Crystal record: Hf3Nb3SnSb (R3)

This crystal was built from Zr3Nb3SnSb (R3; itself made from Nb3Sn by substitution) by replacing Zr by Hf.

How was it computed?
The geometry is from PBEsol (VASP, 450 eV cutoff) under symmetry constraints. Single-point runs followed with r2SCAN (VASP). Values from the machine-learned potential PET-OMat-S follow a separate relaxation.

Computing times, on virtual CPUs of a shared server
Method | k-points | One run
PBEsol (VASP) | 7×7×7 | 3.4 min on 1 CPU
r2SCAN (VASP) | 7×7×7 | 3.6 min on 2 CPUs
PET-OMat-S | n/a | under 1 s on 1 CPU
One run is the wall time to compute the 8-atom cell from scratch, at fixed geometry with those k-points, plus any analysis of its bands, orbitals and charges, which differs between methods.

The density of states is a broadened average over interpolated bands, and can be 20% or more from the value at the Fermi level itself.

Where are the atoms?
The crystal is trigonal (R3). Its primitive cell in fractional coordinates:
a, b, c = 5.373, 5.373, 5.373 Å; α, β, γ = 90.68°, 90.68°, 90.68°
Hf 0.25 0.5052 0.9947
Hf 0.9947 0.25 0.5052
Hf 0.5052 0.9947 0.25
Nb 0.75 0.4963 0.0041
Nb 0.0041 0.75 0.4963
Nb 0.4963 0.0041 0.75
Sn 0.9962 0.9962 0.9962
Sb 0.5035 0.5035 0.5035

What does the calculation predict?
Property | Method and value
Formation energy (eV/atom) | PBEsol gives −0.259, PET-OMat-S gives −0.218
Volume per atom (Å³) | PBEsol gives 19.39, PET-OMat-S gives 20.24
Bulk modulus (GPa) | PET-OMat-S gives 127
Density of states at E_F (states/eV per atom) | PBEsol gives 1.25, r2SCAN gives 1.14

It has no band gap in PBEsol, and the states at the Fermi level are mainly Nb d and Hf d.

What is known of its stability?
At 0 K, PET-OMat-S finds no imaginary vibration in a supercell of 64 atoms.